Trigonal YPt2Pd3 from first principles

The starting structure is a calculated one from the Alexandria database (agm003432459).

The geometry is from r2SCAN (our DFT code, 500 eV cutoff) under symmetry constraints. Single-point runs followed with the hybrid HSE06 (our DFT code). Values from PBEsol (our DFT code) and the machine-learned potential PET-OMAD-S follow a separate relaxation.

Computing times, on virtual CPUs of a shared AMD EPYC server
Method | k-points | One run
r2SCAN (our DFT code) | 7×7×7 | 1.8 min on 1 CPU
r2SCAN (VASP) | 7×7×7 | not given
PBEsol (our DFT code) | 7×7×7 | 67 s on 1 CPU
r2SCAN+SOC (our DFT code) | 7×7×7 | 84 s on 4 CPUs
HSE06 (our DFT code) | 7×7×7 | 81 s on 16 CPUs
PET-OMAD-S | n/a | under 1 s on 1 CPU
One run is the wall time to compute the 12-atom cell from scratch, at fixed geometry with those k-points, plus any analysis of its bands, orbitals and charges, which differs between methods.

HSE06 tends to make a metal's bands too wide and its moments too large, so a GGA is often nearer to measurement. The density of states is a broadened average over interpolated bands, and can be 20% or more from the value at the Fermi level itself.

data_YPt2Pd3
_symmetry_space_group_name_H-M 'R-3m'
_symmetry_Int_Tables_number 166
_cell_length_a 5.659
_cell_length_b 5.659
_cell_length_c 21.341
_cell_angle_alpha 90
_cell_angle_beta 90
_cell_angle_gamma 120
loop_
_atom_site_label
_atom_site_fract_x
_atom_site_fract_y
_atom_site_fract_z
Y1 0 0 0.2192
Pd1 0.1697 0.3394 0.1093
Pt1 0 0 0
Pt2 0 0.5 0

At 0 K, PBEsol finds no imaginary vibration at the zone centre.

Property | Method and value
Formation energy (eV/atom) | r2SCAN gives −0.632, PBEsol gives −0.589, PET-OMAD-S gives −0.605
Volume per atom (Å³) | r2SCAN gives 16.44, PBEsol gives 16.04, PET-OMAD-S gives 15.99
Bulk modulus (GPa) | PBEsol gives 185, PET-OMAD-S gives 175
Density of states within 0.4 eV of E_F (states/eV per atom) | r2SCAN gives 0.71, HSE06 gives 0.43, PBEsol gives 0.80
Shear modulus (GPa) | PBEsol gives 63, PET-OMAD-S gives 64
Debye temperature from elasticity (K) | PBEsol gives 284, PET-OMAD-S gives 284
Highest phonon at Γ (cm⁻¹) | PBEsol gives 212, PET-OMAD-S gives 217

It has no band gap in r2SCAN, and the states at the Fermi level are mainly Pd d and Pt d. It has none in HSE06 either.